Relaxed structures: BeSnAs2

Films of BeSnAs2 with (11-20) faces were cut to different thicknesses. Each has the bulk's composition, and bare surfaces. Indices refer to the conventional cell of the ordered crystal (R3m). The in-plane lattice was held at the bulk's, and all atoms relaxed.

BeSnAs2 (R3m), relaxed in LDA (GPAW):
{"group": "R3m", "cell": {"a": 3.923, "c": 19.344}, "sites": [["As", "3a", 0, 0, 0.3601], ["As", "3a", 0, 0, 0.8898], ["Be", "3a", 0, 0, 0.0082], ["Sn", "3a", 0, 0, 0.4919]]}
